Relaxed structures: Ta2Nb4C3

In Ta2Nb4C3, every Nb atom was replaced by Ti, V or Zr. Each began in the structure of Ta2Nb4C3, and the atoms and the lattice relaxed within its symmetry.

Ta2Nb4C3 (P3m1), relaxed in PBEsol:
{"group": "P3m1", "cell": {"a": 3.104, "c": 14.829}, "sites": [["C", "1b", "1/3", "2/3", 0.0005], ["C", "1b", "1/3", "2/3", 0.3328], ["C", "1b", "1/3", "2/3", 0.6658], ["Nb", "1a", 0, 0, 0.917], ["Nb", "1c", "2/3", "1/3", 0.0841], ["Nb", "1c", "2/3", "1/3", 0.4171], ["Nb", "1c", "2/3", "1/3", 0.7501], ["Ta", "1a", 0, 0, 0.2498], ["Ta", "1a", 0, 0, 0.5827]]}

Ta2Nb4C3 (P3m1), relaxed in r2SCAN+SOC:
{"group": "P3m1", "cell": {"a": 3.124, "c": 14.915}, "sites": [["C", "1b", "1/3", "2/3", 0.0006], ["C", "1b", "1/3", "2/3", 0.3326], ["C", "1b", "1/3", "2/3", 0.6653], ["Nb", "1a", 0, 0, 0.917], ["Nb", "1c", "2/3", "1/3", 0.0846], ["Nb", "1c", "2/3", "1/3", 0.4173], ["Nb", "1c", "2/3", "1/3", 0.75], ["Ta", "1a", 0, 0, 0.25], ["Ta", "1a", 0, 0, 0.5826]]}

Ta2Ti4C3 (P3m1), relaxed in PBEsol:
{"group": "P3m1", "cell": {"a": 3.045, "c": 14.645}, "sites": [["C", "1b", "1/3", "2/3", 0.3348], ["C", "1b", "1/3", "2/3", 0.6689], ["C", "1b", "1/3", "2/3", 0.9998], ["Ta", "1a", 0, 0, 0.2486], ["Ta", "1a", 0, 0, 0.5826], ["Ti", "1a", 0, 0, 0.9214], ["Ti", "1c", "2/3", "1/3", 0.0808], ["Ti", "1c", "2/3", "1/3", 0.4153], ["Ti", "1c", "2/3", "1/3", 0.7478]]}

Ta2Ti4C3 (P3m1), relaxed in r2SCAN+SOC:
{"group": "P3m1", "cell": {"a": 3.067, "c": 14.745}, "sites": [["C", "1b", "1/3", "2/3", 0.3345], ["C", "1b", "1/3", "2/3", 0.6684], ["C", "1b", "1/3", "2/3", 0.9999], ["Ta", "1a", 0, 0, 0.2487], ["Ta", "1a", 0, 0, 0.5824], ["Ti", "1a", 0, 0, 0.9219], ["Ti", "1c", "2/3", "1/3", 0.0815], ["Ti", "1c", "2/3", "1/3", 0.4153], ["Ti", "1c", "2/3", "1/3", 0.7474]]}

Ta2V4C3 (P3m1), relaxed in PBEsol:
{"group": "P3m1", "cell": {"a": 2.957, "c": 13.871}, "sites": [["C", "1b", "1/3", "2/3", 0.3374], ["C", "1b", "1/3", "2/3", 0.679], ["C", "1b", "1/3", "2/3", 0.9949], ["Ta", "1a", 0, 0, 0.2425], ["Ta", "1a", 0, 0, 0.584], ["V", "1a", 0, 0, 0.9159], ["V", "1c", "2/3", "1/3", 0.0743], ["V", "1c", "2/3", "1/3", 0.4154], ["V", "1c", "2/3", "1/3", 0.7567]]}

Ta2V4C3 (P3m1), relaxed in r2SCAN+SOC:
{"group": "P3m1", "cell": {"a": 2.972, "c": 13.942}, "sites": [["C", "1b", "1/3", "2/3", 0.3374], ["C", "1b", "1/3", "2/3", 0.6787], ["C", "1b", "1/3", "2/3", 0.9951], ["Ta", "1a", 0, 0, 0.2425], ["Ta", "1a", 0, 0, 0.5837], ["V", "1a", 0, 0, 0.9157], ["V", "1c", "2/3", "1/3", 0.0749], ["V", "1c", "2/3", "1/3", 0.4155], ["V", "1c", "2/3", "1/3", 0.7565]]}

Ta2Zr4C3 (P3m1), relaxed in PBEsol:
{"group": "P3m1", "cell": {"a": 3.206, "c": 15.698}, "sites": [["C", "1b", "1/3", "2/3", 0.0055], ["C", "1b", "1/3", "2/3", 0.33], ["C", "1b", "1/3", "2/3", 0.656], ["Ta", "1a", 0, 0, 0.2556], ["Ta", "1a", 0, 0, 0.5821], ["Zr", "1a", 0, 0, 0.9232], ["Zr", "1c", "2/3", "1/3", 0.0894], ["Zr", "1c", "2/3", "1/3", 0.4163], ["Zr", "1c", "2/3", "1/3", 0.7419]]}

Ta2Zr4C3 (P3m1), relaxed in r2SCAN+SOC:
{"group": "P3m1", "cell": {"a": 3.239, "c": 15.814}, "sites": [["C", "1b", "1/3", "2/3", 0.0056], ["C", "1b", "1/3", "2/3", 0.3295], ["C", "1b", "1/3", "2/3", 0.6554], ["Ta", "1a", 0, 0, 0.2562], ["Ta", "1a", 0, 0, 0.582], ["Zr", "1a", 0, 0, 0.9236], ["Zr", "1c", "2/3", "1/3", 0.0894], ["Zr", "1c", "2/3", "1/3", 0.4167], ["Zr", "1c", "2/3", "1/3", 0.7417]]}

Ta2V4C3 (P3m1), held on the lattice of Ta2Nb4C3, relaxed in r2SCAN:
{"group": "P3m1", "cell": {"a": 3.125, "c": 14.915}, "sites": [["C", "1b", "1/3", "2/3", 0.3361], ["C", "1b", "1/3", "2/3", 0.6749], ["C", "1b", "1/3", "2/3", 0.998], ["Ta", "1a", 0, 0, 0.2483], ["Ta", "1a", 0, 0, 0.5867], ["V", "1a", 0, 0, 0.925], ["V", "1c", "2/3", "1/3", 0.0725], ["V", "1c", "2/3", "1/3", 0.4105], ["V", "1c", "2/3", "1/3", 0.7482]]}

Ta2V4C3 (P3m1), held on the lattice of Ta2Nb4C3, relaxed in PBEsol:
{"group": "P3m1", "cell": {"a": 3.104, "c": 14.829}, "sites": [["C", "1b", "1/3", "2/3", 0.3362], ["C", "1b", "1/3", "2/3", 0.6749], ["C", "1b", "1/3", "2/3", 0.998], ["Ta", "1a", 0, 0, 0.2487], ["Ta", "1a", 0, 0, 0.587], ["V", "1a", 0, 0, 0.9256], ["V", "1c", "2/3", "1/3", 0.0716], ["V", "1c", "2/3", "1/3", 0.4101], ["V", "1c", "2/3", "1/3", 0.7478]]}

Ta2V4C3 (P3m1), held on the lattice of Ta2Nb4C3, relaxed in r2SCAN+SOC:
{"group": "P3m1", "cell": {"a": 3.124, "c": 14.915}, "sites": [["C", "1b", "1/3", "2/3", 0.3362], ["C", "1b", "1/3", "2/3", 0.6748], ["C", "1b", "1/3", "2/3", 0.998], ["Ta", "1a", 0, 0, 0.2483], ["Ta", "1a", 0, 0, 0.5866], ["V", "1a", 0, 0, 0.925], ["V", "1c", "2/3", "1/3", 0.0724], ["V", "1c", "2/3", "1/3", 0.4105], ["V", "1c", "2/3", "1/3", 0.7481]]}
